Relaxed structures: W2MoC3

A uniaxial stress strained W2MoC3 along [11-20]. Positive strain is tensile. The atoms and the rest of the lattice relaxed, so that the only stress is the imposed one.

W2MoC3 (P-6m2), -1% uniaxial strain along [11-20], relaxed in r2SCAN (VASP):
{"group": "Amm2", "cell": {"a": 8.513, "b": 2.887, "c": 5.066}, "sites": [["C", "2a", 0, 0, 0.667], ["C", "4c", 0.3336, 0, 0.6671], ["Mo", "2b", 0.5, 0, 0.9996], ["W", "4c", 0.1671, 0, 0.9996]]}

W2MoC3 (P-6m2), -1% uniaxial strain along [11-20], relaxed in PBE (Quantum ESPRESSO):
{"group": "Amm2", "cell": {"a": 8.531, "b": 2.89, "c": 5.072}, "sites": [["C", "2a", 0, 0, 0.667], ["C", "4c", 0.3341, 0, 0.6671], ["Mo", "2b", 0.5, 0, 0.9996], ["W", "4c", 0.1673, 0, 0.9996]]}

W2MoC3 (P-6m2), +1% uniaxial strain along [11-20], relaxed in r2SCAN (VASP):
{"group": "Amm2", "cell": {"a": 8.492, "b": 2.945, "c": 5.036}, "sites": [["C", "2a", 0, 0, 0.3337], ["C", "4c", 0.3335, 0, 0.3337], ["Mo", "2b", 0.5, 0, 0.9996], ["W", "4c", 0.1671, 0, 0.9997]]}

W2MoC3 (P-6m2), +1% uniaxial strain along [11-20], relaxed in PBE (Quantum ESPRESSO):
{"group": "Amm2", "cell": {"a": 8.509, "b": 2.949, "c": 5.042}, "sites": [["C", "2a", 0, 0, 0.3337], ["C", "4c", 0.334, 0, 0.3337], ["Mo", "2b", 0.5, 0, 0.9996], ["W", "4c", 0.1673, 0, 0.9996]]}

W2MoC3 (P-6m2), +2% uniaxial strain along [11-20], relaxed in r2SCAN (VASP):
{"group": "Amm2", "cell": {"a": 8.482, "b": 2.974, "c": 5.021}, "sites": [["C", "2a", 0, 0, 0.3339], ["C", "4c", 0.3335, 0, 0.3341], ["Mo", "2b", 0.5, 0, 0.9993], ["W", "4c", 0.1671, 0, 0.9993]]}

W2MoC3 (P-6m2), +2% uniaxial strain along [11-20], relaxed in PBE (Quantum ESPRESSO):
{"group": "Amm2", "cell": {"a": 8.498, "b": 2.978, "c": 5.028}, "sites": [["C", "2a", 0, 0, 0.334], ["C", "4c", 0.334, 0, 0.3342], ["Mo", "2b", 0.5, 0, 0.9992], ["W", "4c", 0.1673, 0, 0.9992]]}

W2MoC3 (P-6m2), +2% uniaxial strain along [11-20], other dimensions held, relaxed in r2SCAN (VASP):
{"group": "Amm2", "cell": {"a": 8.502, "b": 2.974, "c": 5.051}, "sites": [["C", "2a", 0, 0, 0.3338], ["C", "4c", 0.3334, 0, 0.3339], ["Mo", "2b", 0.5, 0, 0.9995], ["W", "4c", 0.1671, 0, 0.9995]]}

W2MoC3 (P-6m2), +2% uniaxial strain along [11-20], other dimensions held, relaxed in PBE (Quantum ESPRESSO):
{"group": "Amm2", "cell": {"a": 8.521, "b": 2.978, "c": 5.057}, "sites": [["C", "2a", 0, 0, 0.3338], ["C", "4c", 0.3339, 0, 0.3339], ["Mo", "2b", 0.5, 0, 0.9994], ["W", "4c", 0.1673, 0, 0.9994]]}
